Relaxed structures: Hg2ZnTe3

One point defect at a time was put into Hg2ZnTe3: Zn vacancy (site 1 of 2); Zn vacancy (site 2 of 2); Hg vacancy (site 4 of 4). The perfect cell has 24 atoms. Its lattice was held, and the atoms relaxed.

A neutral Zn vacancy (site 1 of 2) in Hg2ZnTe3 (P1), 24-atom cell, relaxed in r2SCAN:
23
Lattice="-0.0003 -9.0561 -0.0011 -2.6411 4.5289 7.414 -9.1684 2.2628 -7.3863" pbc="T T T"
Hg -6.479 -2.263 -3.818
Hg -6.582 2.268 -3.714
Te -3.833 -6.796 -2.86
Te -3.807 -2.266 -2.85
Te -7.91 -4.501 -2.724
Te -7.916 -0.026 -2.738
Hg -3.742 -6.818 0.022
Hg -3.779 -2.231 0.039
Zn -0.12 -0.003 0.015
Hg -7.902 0.109 0.132
Hg -7.855 4.405 0.159
Te -1.072 -6.733 0.829
Te -1.092 -2.328 0.815
Te -9.532 2.271 0.829
Te -9.326 -2.274 0.86
Te -5.188 -4.536 1.07
Te -5.23 0.012 1.068
Hg -1.479 -2.102 3.574
Hg -1.468 2.115 3.596
Zn -5.185 -0.013 3.748
Zn -5.196 -4.521 3.762
Te -2.714 -4.525 4.709
Te -2.798 -0.001 4.87

A neutral Zn vacancy (site 1 of 2) in Hg2ZnTe3 (P1), 24-atom cell, relaxed in PBEsol:
23
Lattice="0.0005 -8.9715 -0.0006 -2.6141 4.4864 7.3489 -9.0989 2.2429 -7.3309" pbc="T T T"
Hg -6.436 -2.241 -3.802
Hg -6.512 -6.727 -3.688
Te -3.796 -6.73 -2.831
Te -3.785 -2.246 -2.83
Te -7.845 -4.46 -2.711
Te -7.853 -0.024 -2.721
Hg -3.71 -6.746 0.029
Hg -3.752 -2.219 0.034
Zn -0.13 -0.002 0.021
Hg -7.837 0.114 0.126
Hg -7.817 4.363 0.143
Te -1.046 -6.637 0.813
Te -1.073 -2.333 0.801
Te -9.253 -2.248 0.846
Te -9.502 2.245 0.799
Te -5.162 -4.496 1.049
Te -5.181 0.014 1.054
Hg -1.45 -2.096 3.552
Hg -1.438 2.103 3.568
Zn -5.15 -4.481 3.723
Zn -5.123 -0.009 3.719
Te -2.681 -4.485 4.665
Te -2.752 0 4.853

A neutral Zn vacancy (site 2 of 2) in Hg2ZnTe3 (P1), 24-atom cell, relaxed in r2SCAN:
23
Lattice="-0.0003 -9.0561 -0.0011 -2.6411 4.5289 7.414 -9.1684 2.2628 -7.3863" pbc="T T T"
Hg -6.407 -6.75 -3.701
Hg -6.389 -2.304 -3.685
Te -3.736 -6.863 -2.922
Te -3.726 -2.213 -2.909
Te -7.9 -4.526 -2.758
Te -7.838 -0.001 -2.761
Hg -3.98 -6.632 -0.144
Hg -3.966 -2.403 -0.118
Zn -0.076 -4.523 -0.031
Hg -7.747 -4.542 0.076
Hg -7.789 0.006 0.093
Te -1.226 -6.79 0.874
Te -9.331 -2.271 0.87
Te -1.218 -2.261 0.885
Te -9.343 2.267 0.878
Te -5.161 0.002 1.064
Te -5.231 -4.529 1.234
Hg -1.464 -6.682 3.745
Hg -1.385 -2.381 3.775
Zn -5.334 -0.009 3.787
Te -2.944 -4.512 4.716
Te -2.776 -0.01 4.704
Zn -2.682 -4.525 7.35

A neutral Zn vacancy (site 2 of 2) in Hg2ZnTe3 (P1), 24-atom cell, relaxed in PBEsol:
23
Lattice="0.0005 -8.9715 -0.0006 -2.6141 4.4864 7.3489 -9.0989 2.2429 -7.3309" pbc="T T T"
Hg -6.361 -6.696 -3.672
Hg -6.33 -2.273 -3.657
Te -3.696 -6.823 -2.904
Te -3.676 -2.157 -2.892
Te -7.826 -4.478 -2.734
Te -7.789 -0.005 -2.747
Hg -3.938 -6.583 -0.133
Hg -3.927 -2.375 -0.114
Zn -0.071 -4.483 -0.032
Hg -7.678 -4.493 0.08
Hg -7.732 0.005 0.08
Te -1.216 -6.729 0.871
Te -9.256 -2.25 0.855
Te -1.209 -2.24 0.876
Te -9.259 2.25 0.868
Te -5.12 0.001 1.047
Te -5.178 -4.487 1.243
Hg -1.43 -6.621 3.723
Hg -1.386 -2.357 3.738
Zn -5.299 -0.006 3.755
Te -2.96 -4.476 4.645
Te -2.75 -0.008 4.656
Zn -2.66 -4.483 7.265

A neutral Hg vacancy (site 4 of 4) in Hg2ZnTe3 (P1), 24-atom cell, relaxed in r2SCAN:
23
Lattice="-0.0003 -9.0561 -0.0011 -2.6411 4.5289 7.414 -9.1684 2.2628 -7.3863" pbc="T T T"
Hg -10.381 -4.54 -3.606
Hg -10.398 0.011 -3.602
Hg -6.698 2.266 -3.598
Te -3.836 -6.792 -2.873
Te -3.96 -2.27 -2.945
Te -7.709 -4.299 -2.816
Te -7.715 -0.229 -2.823
Hg -3.881 -2.261 -0.152
Hg -7.979 0.145 -0.053
Hg -3.93 -6.792 -0.011
Zn -11.77 2.262 0.018
Hg -7.97 4.395 -0.035
Te -1.195 -6.791 0.875
Te -9.318 -2.262 0.902
Te -1.196 -2.271 0.877
Te -5.273 -4.505 1.059
Te -5.274 -0.025 1.059
Te -9.365 2.265 1.132
Zn -5.26 0.061 3.766
Zn -5.274 4.464 3.767
Te -2.758 -4.532 4.706
Te -2.727 0.005 4.72
Zn -2.656 4.526 7.393

A neutral Hg vacancy (site 4 of 4) in Hg2ZnTe3 (P1), 24-atom cell, relaxed in PBEsol:
23
Lattice="0.0005 -8.9715 -0.0006 -2.6141 4.4864 7.3489 -9.0989 2.2429 -7.3309" pbc="T T T"
Hg -10.291 -4.491 -3.586
Hg -10.318 0.007 -3.589
Hg -6.632 2.247 -3.572
Te -3.977 -2.251 -2.925
Te -3.809 -6.727 -2.848
Te -7.631 -4.231 -2.811
Te -7.647 -0.245 -2.818
Hg -3.854 -2.243 -0.143
Hg -7.909 0.134 -0.059
Hg -3.892 -6.729 -0.007
Zn -11.657 2.243 0.012
Hg -7.905 4.362 -0.048
Te -1.184 -6.724 0.869
Te -1.192 -2.252 0.866
Te -9.238 -2.241 0.89
Te -5.237 -4.464 1.043
Te -5.235 -0.024 1.045
Te -9.275 2.245 1.145
Zn -5.214 0.07 3.737
Zn -5.24 4.413 3.733
Te -2.735 -4.493 4.657
Te -2.692 0.008 4.676
Zn -2.631 4.483 7.325
